Relaxed structures: Y5Ni2Sn

One point defect at a time was put into Y5Ni2Sn: Sn-on-Ni antisite; Y vacancy (14-fold site); Sn vacancy. The perfect cell has 32 atoms. Its lattice was held, and the atoms relaxed.

Y5Ni2Sn (Fmmm), relaxed in r2SCAN:
{"group": "Fmmm", "cell": {"a": 10.888, "b": 10.888, "c": 13.307}, "sites": [["Ni", "8g", 0.1265, 0, 0], ["Ni", "8h", 0, 0.1274, 0.5], ["Sn", "8f", 0.25, 0.25, 0.25], ["Y", "8e", 0.25, 0.25, 0], ["Y", "16m", 0, 0.1591, 0.1363], ["Y", "16n", 0.1589, 0, 0.3639]]}

Y5Ni2Sn (Fmmm), relaxed in PBEsol:
{"group": "Fmmm", "cell": {"a": 10.735, "b": 10.735, "c": 13.167}, "sites": [["Ni", "8g", 0.1268, 0, 0], ["Ni", "8h", 0, 0.1263, 0.5], ["Sn", "8f", 0.25, 0.25, 0.25], ["Y", "8e", 0.25, 0.25, 0], ["Y", "16m", 0, 0.1594, 0.1364], ["Y", "16n", 0.1595, 0, 0.3634]]}

A neutral Sn-on-Ni antisite in Y5Ni2Sn (Fmmm), 32-atom cell, relaxed in r2SCAN:
{"group": "Cmm2", "cell": {"a": 10.888, "b": 13.307, "c": 10.888}, "sites": [["Ni", "2a", 0, 0, 0.6335], ["Ni", "2a", 0, 0, 0.8796], ["Ni", "2b", 0, 0.5, 0.3738], ["Ni", "4d", 0.1224, 0, 0.254], ["Ni", "4d", 0.1328, 0.5, 0.7445], ["Sn", "2b", 0, 0.5, 0.1151], ["Sn", "4c", 0.25, 0.25, 0.0029], ["Sn", "4c", 0.25, 0.25, 0.5034], ["Y", "4d", 0.2409, 0, 0.9923], ["Y", "4d", 0.2451, 0, 0.5104], ["Y", "4e", 0, 0.1354, 0.4127], ["Y", "4e", 0, 0.1385, 0.0961], ["Y", "4e", 0, 0.3607, 0.8881], ["Y", "4e", 0, 0.3654, 0.5779], ["Y", "8f", 0.1566, 0.1409, 0.7501], ["Y", "8f", 0.1738, 0.3639, 0.2582]]}

A neutral Sn-on-Ni antisite in Y5Ni2Sn (Fmmm), 32-atom cell, relaxed in PBEsol:
{"group": "Cmm2", "cell": {"a": 10.735, "b": 13.167, "c": 10.735}, "sites": [["Ni", "2a", 0, 0, 0.6333], ["Ni", "2a", 0, 0, 0.8811], ["Ni", "2b", 0, 0.5, 0.3724], ["Ni", "4d", 0.1221, 0, 0.2541], ["Ni", "4d", 0.1304, 0.5, 0.7433], ["Sn", "2b", 0, 0.5, 0.1142], ["Sn", "4c", 0.25, 0.25, 0.0028], ["Sn", "4c", 0.25, 0.25, 0.5042], ["Y", "4d", 0.24, 0, 0.993], ["Y", "4d", 0.2453, 0, 0.5104], ["Y", "4e", 0, 0.1356, 0.4137], ["Y", "4e", 0, 0.1398, 0.0967], ["Y", "4e", 0, 0.3601, 0.8874], ["Y", "4e", 0, 0.3649, 0.5761], ["Y", "8f", 0.1574, 0.1405, 0.7506], ["Y", "8f", 0.1738, 0.3634, 0.2582]]}

A neutral Y vacancy (14-fold site) in Y5Ni2Sn (Fmmm), 32-atom cell, relaxed in r2SCAN:
{"group": "C2/m", "cell": {"a": 10.888, "b": 13.307, "c": 10.888, "beta": 90.0}, "sites": [["Ni", "4i", 0.1231, 0.5, 0.7512], ["Ni", "4i", 0.1333, 0, 0.2615], ["Ni", "4i", 0.2408, 0.5, 0.1333], ["Ni", "4i", 0.2462, 0, 0.6224], ["Sn", "4g", 0, 0.2612, 0], ["Sn", "4h", 0, 0.248, 0.5], ["Y", "2b", 0, 0.5, 0], ["Y", "2c", 0, 0, 0.5], ["Y", "2d", 0, 0.5, 0.5], ["Y", "8j", 0.0822, 0.1313, 0.7643], ["Y", "8j", 0.0941, 0.3628, 0.2526], ["Y", "8j", 0.2344, 0.131, 0.0822], ["Y", "8j", 0.248, 0.3619, 0.5938]]}

A neutral Y vacancy (14-fold site) in Y5Ni2Sn (Fmmm), 32-atom cell, relaxed in PBEsol:
{"group": "C2/m", "cell": {"a": 10.735, "b": 13.167, "c": 10.735, "beta": 90.0}, "sites": [["Ni", "4i", 0.1218, 0.5, 0.7517], ["Ni", "4i", 0.1328, 0, 0.2608], ["Ni", "4i", 0.2413, 0.5, 0.133], ["Ni", "4i", 0.2461, 0, 0.6212], ["Sn", "4g", 0, 0.2616, 0], ["Sn", "4h", 0, 0.2472, 0.5], ["Y", "2b", 0, 0.5, 0], ["Y", "2c", 0, 0, 0.5], ["Y", "2d", 0, 0.5, 0.5], ["Y", "8j", 0.0816, 0.1315, 0.7643], ["Y", "8j", 0.0938, 0.3624, 0.2532], ["Y", "8j", 0.2341, 0.131, 0.0815], ["Y", "8j", 0.2475, 0.3616, 0.5936]]}

A neutral Sn vacancy in Y5Ni2Sn (Fmmm), 32-atom cell, relaxed in r2SCAN:
{"group": "C222", "cell": {"a": 10.888, "b": 13.307, "c": 10.888}, "sites": [["Ni", "4k", 0.25, 0.25, 0.6207], ["Ni", "4k", 0.25, 0.25, 0.8798], ["Ni", "8l", 0.1206, 0.2506, 0.244], ["Sn", "2a", 0, 0, 0], ["Sn", "2c", 0, 0.5, 0.5], ["Sn", "2d", 0, 0, 0.5], ["Y", "4g", 0, 0.2411, 0], ["Y", "4h", 0, 0.2488, 0.5], ["Y", "8l", 0.0896, 0.3848, 0.7491], ["Y", "8l", 0.0944, 0.1134, 0.7493], ["Y", "8l", 0.2486, 0.3857, 0.0901], ["Y", "8l", 0.2488, 0.3856, 0.4061]]}

A neutral Sn vacancy in Y5Ni2Sn (Fmmm), 32-atom cell, relaxed in PBEsol:
{"group": "C222", "cell": {"a": 10.735, "b": 13.167, "c": 10.735}, "sites": [["Ni", "4k", 0.25, 0.25, 0.6221], ["Ni", "4k", 0.25, 0.25, 0.8789], ["Ni", "8l", 0.1218, 0.2502, 0.2444], ["Sn", "2a", 0, 0, 0], ["Sn", "2c", 0, 0.5, 0.5], ["Sn", "2d", 0, 0, 0.5], ["Y", "4g", 0, 0.2407, 0], ["Y", "4h", 0, 0.2494, 0.5], ["Y", "8l", 0.0889, 0.3853, 0.75], ["Y", "8l", 0.0938, 0.113, 0.7492], ["Y", "8l", 0.2477, 0.3863, 0.0893], ["Y", "8l", 0.2491, 0.386, 0.4066]]}
